Computed properties of Pt2Pd6SiGe7 (Cm)

Pt2Pd6SiGe7 was modelled from PtPd3Si4 (Cmc21; itself made from PdSi by substitution) by replacing 87.5% of the Si by Ge in an ordered pattern.

Structure relaxed by r2SCAN in the program VASP. Relaxed separately: PBEsol (GPAW) and the machine-learned potential PET-OMat-S.

Computing times, on virtual CPUs of a shared server
Method | k-points | One run
r2SCAN (VASP) | 6×6×6 | not given
r2SCAN (GPAW) | 6×6×6 | 15 min on 8 CPUs
PBEsol (GPAW) | 6×6×6 | 5.5 min on 8 CPUs
PET-OMat-S | n/a | under 1 s on 1 CPU
One run is the wall time to compute the 16-atom cell from scratch, at fixed geometry with those k-points, plus any analysis of its bands, orbitals and charges, which differs between methods.

The density of states is a broadened average over interpolated bands, and can be 20% or more from the value at the Fermi level itself.

The crystal is monoclinic, Cm (No. 8), with a = 12.423 Å, b = 7.202 Å, c = 5.742 Å, β = 90.1°. Its sites are Ge 2a (0.9195, 0, 0.688), 4b (0.3341, 0.245, 0.315), 2a (0.0808, 0, 0.186), 4b (0.1651, 0.256, 0.815), 2a (0.4108, 0, 0.684); Si 2a (0.5900, 0, 0.186); Pd 2a (0.2159, 0, 0.504), 4b (0.0291, 0.256, 0.494), 4b (0.4742, 0.238, 0.002), 2a (0.7826, 0, 0.002); Pt 2a (0.2757, 0, 0.004), 2a (0.7199, 0, 0.494).

Method | Formation energy (eV/atom) | Volume per atom (Å³) | Bulk modulus (GPa) | Density of states within 0.4 eV of E_F (states/eV per atom)
r2SCAN | −0.463 | 16.05 | n/a | 0.27
PBEsol | −0.537 | 15.76 | n/a | 0.28
PET-OMat-S | −0.470 | 16.52 | 129 | n/a

It has no band gap in r2SCAN.

At 0 K, PET-OMat-S finds no imaginary vibration in a supercell of 32 atoms.